Relaxed structures: SrHg2In2

In SrHg2In2, every In atom was replaced by Si, Ge or Sn. Each began in the structure of SrHg2In2, and the atoms and the lattice relaxed within its symmetry.

SrHg2In2 (I4/mmm), relaxed in OFR2 (VASP):
{"group": "I4/mmm", "cell": {"a": 4.546, "c": 12.831}, "sites": [["Hg", "4e", 0, 0, 0.3922], ["In", "4d", 0, 0.5, 0.25], ["Sr", "2a", 0, 0, 0]]}

SrHg2In2 (I4/mmm), relaxed in rev-vdW-DF2 (CP2K):
{"group": "I4/mmm", "cell": {"a": 4.628, "c": 13.148}, "sites": [["Hg", "4e", 0, 0, 0.3927], ["In", "4d", 0, 0.5, 0.25], ["Sr", "2a", 0, 0, 0]]}

SrHg2Si2 (I4/mmm), unstable to distortion according to a learned potential, relaxed in r2SCAN (our DFT code):
{"group": "I4/mmm", "cell": {"a": 4.541, "c": 11.293}, "sites": [["Hg", "4e", 0, 0, 0.3772], ["Si", "4d", 0, 0.5, 0.25], ["Sr", "2a", 0, 0, 0]]}

SrHg2Si2 (I4/mmm), unstable to distortion according to a learned potential, relaxed in PBEsol (our DFT code):
{"group": "I4/mmm", "cell": {"a": 4.502, "c": 11.182}, "sites": [["Hg", "4e", 0, 0, 0.377], ["Si", "4d", 0, 0.5, 0.25], ["Sr", "2a", 0, 0, 0]]}

SrHg2Si2 (I4/mmm), unstable to distortion according to a learned potential, relaxed in OFR2 (VASP):
{"group": "I4/mmm", "cell": {"a": 4.531, "c": 11.181}, "sites": [["Hg", "4e", 0, 0, 0.3768], ["Si", "4d", 0, 0.5, 0.25], ["Sr", "2a", 0, 0, 0]]}

SrHg2Si2 (I4/mmm), unstable to distortion according to a learned potential, relaxed in HSE06 (our DFT code):
{"group": "I4/mmm", "cell": {"a": 4.429, "c": 11.793}, "sites": [["Hg", "4e", 0, 0, 0.3826], ["Si", "4d", 0, 0.5, 0.25], ["Sr", "2a", 0, 0, 0]]}

SrHg2Si2 (I4/mmm), unstable to distortion according to a learned potential, relaxed in rev-vdW-DF2 (CP2K):
{"group": "I4/mmm", "cell": {"a": 4.561, "c": 11.517}, "sites": [["Hg", "4e", 0, 0, 0.3786], ["Si", "4d", 0, 0.5, 0.25], ["Sr", "2a", 0, 0, 0]]}

SrHg2Ge2 (I4/mmm), unstable to distortion according to a learned potential, relaxed in PBEsol (our DFT code):
{"group": "I4/mmm", "cell": {"a": 4.533, "c": 11.731}, "sites": [["Ge", "4d", 0, 0.5, 0.25], ["Hg", "4e", 0, 0, 0.3836], ["Sr", "2a", 0, 0, 0]]}

SrHg2Ge2 (I4/mmm), unstable to distortion according to a learned potential, relaxed in OFR2 (VASP):
{"group": "I4/mmm", "cell": {"a": 4.554, "c": 11.696}, "sites": [["Ge", "4d", 0, 0.5, 0.25], ["Hg", "4e", 0, 0, 0.383], ["Sr", "2a", 0, 0, 0]]}

SrHg2Ge2 (I4/mmm), unstable to distortion according to a learned potential, relaxed in HSE06 (our DFT code):
{"group": "I4/mmm", "cell": {"a": 4.536, "c": 12.034}, "sites": [["Ge", "4d", 0, 0.5, 0.25], ["Hg", "4e", 0, 0, 0.3858], ["Sr", "2a", 0, 0, 0]]}

SrHg2Ge2 (I4/mmm), unstable to distortion according to a learned potential, relaxed in rev-vdW-DF2 (CP2K):
{"group": "I4/mmm", "cell": {"a": 4.602, "c": 12.228}, "sites": [["Ge", "4d", 0, 0.5, 0.25], ["Hg", "4e", 0, 0, 0.3858], ["Sr", "2a", 0, 0, 0]]}

SrHg2Sn2 (I4/mmm), unstable to distortion according to a learned potential, relaxed in r2SCAN (our DFT code):
{"group": "I4/mmm", "cell": {"a": 4.776, "c": 12.489}, "sites": [["Hg", "4e", 0, 0, 0.391], ["Sn", "4d", 0, 0.5, 0.25], ["Sr", "2a", 0, 0, 0]]}

SrHg2Sn2 (I4/mmm), unstable to distortion according to a learned potential, relaxed in PBEsol (our DFT code):
{"group": "I4/mmm", "cell": {"a": 4.725, "c": 12.432}, "sites": [["Hg", "4e", 0, 0, 0.3912], ["Sn", "4d", 0, 0.5, 0.25], ["Sr", "2a", 0, 0, 0]]}

SrHg2Sn2 (I4/mmm), unstable to distortion according to a learned potential, relaxed in OFR2 (VASP):
{"group": "I4/mmm", "cell": {"a": 4.734, "c": 12.404}, "sites": [["Hg", "4e", 0, 0, 0.3908], ["Sn", "4d", 0, 0.5, 0.25], ["Sr", "2a", 0, 0, 0]]}

SrHg2Sn2 (I4/mmm), unstable to distortion according to a learned potential, relaxed in HSE06 (our DFT code):
{"group": "I4/mmm", "cell": {"a": 4.764, "c": 12.556}, "sites": [["Hg", "4e", 0, 0, 0.3913], ["Sn", "4d", 0, 0.5, 0.25], ["Sr", "2a", 0, 0, 0]]}

SrHg2Sn2 (I4/mmm), unstable to distortion according to a learned potential, relaxed in rev-vdW-DF2 (CP2K):
{"group": "I4/mmm", "cell": {"a": 4.836, "c": 12.871}, "sites": [["Hg", "4e", 0, 0, 0.3925], ["Sn", "4d", 0, 0.5, 0.25], ["Sr", "2a", 0, 0, 0]]}

SrHg2Ge2 (I4/mmm), held on the lattice of SrHg2In2, relaxed in r2SCAN (our DFT code):
{"group": "I4/mmm", "cell": {"a": 4.589, "c": 12.902}, "sites": [["Ge", "4d", 0, 0.5, 0.25], ["Hg", "4e", 0, 0, 0.3861], ["Sr", "2a", 0, 0, 0]]}

SrHg2Ge2 (I4/mmm), held on the lattice of SrHg2In2, relaxed in PBEsol (our DFT code):
{"group": "I4/mmm", "cell": {"a": 4.541, "c": 12.839}, "sites": [["Ge", "4d", 0, 0.5, 0.25], ["Hg", "4e", 0, 0, 0.3865], ["Sr", "2a", 0, 0, 0]]}

SrHg2Ge2 (I4/mmm), held on the lattice of SrHg2In2, relaxed in OFR2 (VASP):
{"group": "I4/mmm", "cell": {"a": 4.546, "c": 12.825}, "sites": [["Ge", "4d", 0, 0.5, 0.25], ["Hg", "4e", 0, 0, 0.3864], ["Sr", "2a", 0, 0, 0]]}

SrHg2Ge2 (I4/mmm), held on the lattice of SrHg2In2, relaxed in HSE06 (our DFT code):
{"group": "I4/mmm", "cell": {"a": 4.57, "c": 13.123}, "sites": [["Ge", "4d", 0, 0.5, 0.25], ["Hg", "4e", 0, 0, 0.3868], ["Sr", "2a", 0, 0, 0]]}

SrHg2Ge2 (I4/mmm), held on the lattice of SrHg2In2, relaxed in rev-vdW-DF2 (CP2K):
{"group": "I4/mmm", "cell": {"a": 4.628, "c": 13.151}, "sites": [["Ge", "4d", 0, 0.5, 0.25], ["Hg", "4e", 0, 0, 0.3879], ["Sr", "2a", 0, 0, 0]]}
